Ca4Au4AsP3 (Fmm2)

Ca4Au4AsP3 was derived from CaAuAs (P-6m2) by replacing 75% of the As by P in an ordered pattern.

The geometry is from r2SCAN (500 eV cutoff) under symmetry constraints. Values from PBEsol, the machine-learned potential PET-OMAD-S and the hybrid HISS follow a separate relaxation.

Computing times, on virtual CPUs of a shared AMD EPYC server
Method | k-points | One run
r2SCAN | 5×5×5 | 1.8 min on 1 CPU
PBEsol | 5×5×5 | 66 s on 1 CPU
r2SCAN+SOC | 5×5×5 | 2.5 min on 2 CPUs
HSE06 | 5×5×5 | 3.5 min on 6 CPUs
HISS | 5×5×5 | 2.9 min on 6 CPUs
PET-OMAD-S | n/a | under 1 s on 1 CPU
One run is the wall time to compute the 12-atom cell from scratch, at fixed geometry with those k-points, plus any analysis of its bands, orbitals and charges, which differs between methods.

The formation energy's elemental references include orthorhombic P. HISS tends to make a metal's bands too wide and its moments too large, so a GGA is often nearer to measurement. HISS is a doubly range-separated hybrid on PBE, with exact exchange only at middle range. The density of states is a broadened average over interpolated bands, and can be 20% or more from the value at the Fermi level itself.

data_Ca4Au4AsP3
_symmetry_space_group_name_H-M 'Fmm2'
_symmetry_Int_Tables_number 42
_cell_length_a 8.225
_cell_length_b 8.5
_cell_length_c 14.717
_cell_angle_alpha 90
_cell_angle_beta 90
_cell_angle_gamma 90
loop_
_atom_site_label
_atom_site_fract_x
_atom_site_fract_y
_atom_site_fract_z
Ca1 0.25 0.25 0.4995
Ca2 0.2474 0 0.2505
P1 0 0 0.5822
P2 0 0.2482 0.334
As1 0 0 0.0833
Au1 0 0.2597 0.1697
Au2 0 0 0.9104
Au3 0 0 0.417

Property | r2SCAN | PBEsol | PET-OMAD-S | HISS
Formation energy (eV/atom) | −0.981 | −0.896 | −0.883 | n/a
Volume per atom (Å³) | 21.43 | 20.93 | 20.88 | 21.47
Bulk modulus (GPa) | n/a | 76 | 72 | n/a
Density of states within 0.4 eV of E_F (states/eV per atom) | 0.21 | 0.26 | n/a | 0.15
Shear modulus (GPa) | n/a | 33 | 35 | n/a
Debye temperature from elasticity (K) | n/a | 257 | 263 | n/a

It has no band gap in r2SCAN. It has none in HSE06 or HISS either.

At 0 K, r2SCAN finds no imaginary vibration at the zone centre.